Relaxed structures: Ga8P7As

The amount of Si in Ga8P7As was varied, by putting it in place of one P atom (site 2 of 2) in cells of 32 and 16 atoms. In each cell the atoms and the lattice relaxed.

Ga8P7As (F-43m), relaxed in PBE (VASP):
{"group": "F-43m", "cell": {"a": 11.067}, "sites": [["As", "4d", 0.25, 0.25, 0.75], ["Ga", "16e", 0.1226, 0.1226, 0.6226], ["Ga", "16e", 0.1252, 0.1252, 0.1252], ["P", "4c", 0.25, 0.25, 0.25], ["P", "24f", 0, 0, 0.2499]]}

Si substituting for P (site 2 of 2) in Ga8P7As (F-43m), 7.14% Si, spin-polarized, relaxed in PBE (VASP):
{"group": "P-4m2", "cell": {"a": 7.82, "c": 11.139}, "sites": [["As", "1b", 0.5, 0.5, 0], ["As", "1d", 0, 0, 0.5], ["Ga", "4j", 0, 0.2487, 0.1269], ["Ga", "4j", 0, 0.2554, 0.6279], ["Ga", "4k", 0.2445, 0.5, 0.8728], ["Ga", "4k", 0.2517, 0.5, 0.3765], ["P", "1c", 0.5, 0.5, 0.5], ["P", "2g", 0, 0.5, 0.001], ["P", "2g", 0, 0.5, 0.4997], ["P", "8l", 0.2506, 0.2518, 0.2511], ["Si", "1a", 0, 0, 0]]}

Si substituting for P (site 2 of 2) in Ga8P7As (F-43m), 14.3% Si, relaxed in PBE (VASP):
{"group": "F-43m", "cell": {"a": 11.106}, "sites": [["As", "4d", 0.25, 0.25, 0.75], ["Ga", "16e", 0.1222, 0.1222, 0.6222], ["Ga", "16e", 0.1255, 0.1255, 0.1255], ["P", "24f", 0, 0, 0.249], ["Si", "4c", 0.25, 0.25, 0.25]]}
